Relaxed structures: In5GaP6

The amount of Sn in In5GaP6 was varied, by putting it in place of one In atom (site 4 of 5) in cells of 36 and 12 atoms. In each cell the atoms and the lattice relaxed.

Sn substituting for In (site 4 of 5) in In5GaP6 (P3m1), 6.67% Sn, relaxed in PBE (VASP):
{"group": "P31m", "cell": {"a": 7.248, "c": 20.374}, "sites": [["Ga", "3c", 0, 0.6664, 0.6677], ["In", "1a", 0, 0, 0.8268], ["In", "2b", "1/3", "2/3", 0.3349], ["In", "2b", "1/3", "2/3", 0.8269], ["In", "3c", 0, 0.3328, 0.5082], ["In", "3c", 0, 0.3336, 0.9963], ["In", "3c", 0, 0.6651, 0.1659], ["P", "1a", 0, 0, 0.2102], ["P", "1a", 0, 0, 0.6998], ["P", "2b", "1/3", "2/3", 0.2093], ["P", "2b", "1/3", "2/3", 0.7], ["P", "3c", 0, 0.3335, 0.8703], ["P", "3c", 0, 0.336, 0.38], ["P", "3c", 0, 0.6663, 0.5495], ["P", "3c", 0, 0.6672, 0.04], ["Sn", "1a", 0, 0, 0.3375]]}

Sn substituting for In (site 4 of 5) in In5GaP6 (P3m1), 20% Sn, relaxed in PBE (VASP):
12
Lattice="2.1086 -3.6522 0 -4.2172 0 0 0 0 -20.3067" pbc="T T T"
P -2.109 -1.217 -19.495
In -2.109 -1.217 -16.928
P 0 -2.435 -16.054
Sn 0 -2.435 -13.471
P 0 0 -12.621
In 0 0 -9.987
P -2.109 -1.217 -9.166
Ga -2.109 -1.217 -6.754
P 0 -2.435 -6.091
In 0 -2.435 -3.502
P 0 0 -2.634
In 0 0 -0.06
